Relaxed structures: AlN

In AlN, one N atom in 27 was replaced by Ge or As. All runs used one cell of 54 atoms, in which the atoms and the lattice relaxed.

Ge substituting for N in AlN (Fm-3m), 1 in 27, spin-polarized, relaxed in r2SCAN (VASP):
{"group": "Fm-3m", "cell": {"a": 12.279}, "sites": [["Al", "4a", 0, 0, 0], ["Al", "24e", 0, 0, 0.3188], ["Al", "32f", 0.1667, 0.1667, 0.3333], ["Al", "48h", 0, 0.1681, 0.1681], ["Ge", "4b", 0, 0, 0.5], ["N", "24e", 0, 0, 0.1644], ["N", "32f", 0.1665, 0.1665, 0.1665], ["N", "48i", 0, 0.1699, 0.3301]]}

Ge substituting for N in AlN (Fm-3m), 1 in 27, spin-polarized, relaxed in PBEsol (Quantum ESPRESSO):
{"group": "Fm-3m", "cell": {"a": 12.323}, "sites": [["Al", "4a", 0, 0, 0], ["Al", "24e", 0, 0, 0.3186], ["Al", "32f", 0.1666, 0.1666, 0.3334], ["Al", "48h", 0, 0.1681, 0.1681], ["Ge", "4b", 0, 0, 0.5], ["N", "24e", 0, 0, 0.1642], ["N", "32f", 0.1665, 0.1665, 0.1665], ["N", "48i", 0, 0.1698, 0.3302]]}

As substituting for N in AlN (Fm-3m), 1 in 27, relaxed in r2SCAN (VASP):
{"group": "Fm-3m", "cell": {"a": 12.273}, "sites": [["Al", "4a", 0, 0, 0], ["Al", "24e", 0, 0, 0.3184], ["Al", "32f", 0.1666, 0.1666, 0.3334], ["Al", "48h", 0, 0.1683, 0.1683], ["As", "4b", 0, 0, 0.5], ["N", "24e", 0, 0, 0.1643], ["N", "32f", 0.1665, 0.1665, 0.1665], ["N", "48i", 0, 0.1695, 0.3305]]}

As substituting for N in AlN (Fm-3m), 1 in 27, relaxed in PBEsol (Quantum ESPRESSO):
{"group": "Fm-3m", "cell": {"a": 12.317}, "sites": [["Al", "4a", 0, 0, 0], ["Al", "24e", 0, 0, 0.3182], ["Al", "32f", 0.1665, 0.1665, 0.3335], ["Al", "48h", 0, 0.1683, 0.1683], ["As", "4b", 0, 0, 0.5], ["N", "24e", 0, 0, 0.1641], ["N", "32f", 0.1665, 0.1665, 0.1665], ["N", "48i", 0, 0.1694, 0.3306]]}
